Relaxed structures: Cd4SSeTe2

In Cd4SSeTe2, every Cd atom was replaced by Mg, Mn, Zn or Hg. Each began in the structure of Cd4SSeTe2, and the atoms and the lattice relaxed within its symmetry.

Mg4SSeTe2 (R3m), relaxed in PBE (VASP):
{"group": "R3m", "cell": {"a": 4.356, "c": 42.986}, "sites": [["Mg", "3a", 0, 0, 0.0028], ["Mg", "3a", 0, 0, 0.2572], ["Mg", "3a", 0, 0, 0.4993], ["Mg", "3a", 0, 0, 0.7416], ["S", "3a", 0, 0, 0.06], ["Se", "3a", 0, 0, 0.3175], ["Te", "3a", 0, 0, 0.5646], ["Te", "3a", 0, 0, 0.8069]]}

Zn4SSeTe2 (R3m), relaxed in PBE (VASP):
{"group": "R3m", "cell": {"a": 4.174, "c": 40.822}, "sites": [["S", "3a", 0, 0, 0.9398], ["Se", "3a", 0, 0, 0.6835], ["Te", "3a", 0, 0, 0.1918], ["Te", "3a", 0, 0, 0.4355], ["Zn", "3a", 0, 0, 0.2572], ["Zn", "3a", 0, 0, 0.5004], ["Zn", "3a", 0, 0, 0.7441], ["Zn", "3a", 0, 0, 0.9977]]}

Hg4SSeTe2 (R3m), relaxed in PBE (VASP) (doubtful):
{"group": "R3m", "cell": {"a": 4.526, "c": 44.354}, "sites": [["Hg", "3a", 0, 0, 0.2566], ["Hg", "3a", 0, 0, 0.5002], ["Hg", "3a", 0, 0, 0.7446], ["Hg", "3a", 0, 0, 0.9979], ["S", "3a", 0, 0, 0.9392], ["Se", "3a", 0, 0, 0.6839], ["Te", "3a", 0, 0, 0.1916], ["Te", "3a", 0, 0, 0.4361]]}

Hg4SSeTe2 (R3m), held on the lattice of Cd4SSeTe2, relaxed in PBE (VASP):
{"group": "R3m", "cell": {"a": 4.49, "c": 44.038}, "sites": [["Hg", "3a", 0, 0, 0.0021], ["Hg", "3a", 0, 0, 0.2555], ["Hg", "3a", 0, 0, 0.4998], ["Hg", "3a", 0, 0, 0.7433], ["S", "3a", 0, 0, 0.0609], ["Se", "3a", 0, 0, 0.3162], ["Te", "3a", 0, 0, 0.5639], ["Te", "3a", 0, 0, 0.8082]]}
